Relaxed structures: HfZrCN

In HfZrCN, one Hf atom in 8 was replaced by Ti, Pb or Bi. All runs used one cell of 32 atoms, in which the atoms and the lattice relaxed.

Ti substituting for Hf in HfZrCN (P4/mmm), 1 in 8, relaxed in PBE (VASP):
{"group": "I4/mmm", "cell": {"a": 9.229, "c": 9.198}, "sites": [["C", "4d", 0, 0.5, 0.25], ["C", "4e", 0, 0, 0.2479], ["C", "8f", 0.25, 0.25, 0.25], ["Hf", "2b", 0, 0, 0.5], ["Hf", "4c", 0, 0.5, 0], ["Hf", "8h", 0.2479, 0.2479, 0], ["N", "8i", 0, 0.2503, 0], ["N", "8j", 0, 0.2499, 0.5], ["Ti", "2a", 0, 0, 0], ["Zr", "16n", 0, 0.249, 0.2484]]}

Pb substituting for Hf in HfZrCN (P4/mmm), 1 in 8, relaxed in PBE (VASP):
{"group": "I4/mmm", "cell": {"a": 9.338, "c": 9.314}, "sites": [["C", "4d", 0, 0.5, 0.25], ["C", "4e", 0, 0, 0.266], ["C", "8f", 0.25, 0.25, 0.25], ["Hf", "2b", 0, 0, 0.5], ["Hf", "4c", 0, 0.5, 0], ["Hf", "8h", 0.2475, 0.2475, 0.5], ["N", "8i", 0, 0.2667, 0], ["N", "8j", 0, 0.2511, 0.5], ["Pb", "2a", 0, 0, 0], ["Zr", "16n", 0, 0.2516, 0.2509]]}

Bi substituting for Hf in HfZrCN (P4/mmm), 1 in 8, relaxed in PBE (VASP):
{"group": "I4/mmm", "cell": {"a": 9.325, "c": 9.317}, "sites": [["Bi", "2a", 0, 0, 0], ["C", "4d", 0, 0.5, 0.25], ["C", "4e", 0, 0, 0.2629], ["C", "8f", 0.25, 0.25, 0.25], ["Hf", "2b", 0, 0, 0.5], ["Hf", "4c", 0, 0.5, 0], ["Hf", "8h", 0.2465, 0.2465, 0.5], ["N", "8i", 0, 0.2625, 0], ["N", "8j", 0, 0.2513, 0.5], ["Zr", "16n", 0, 0.2517, 0.2517]]}
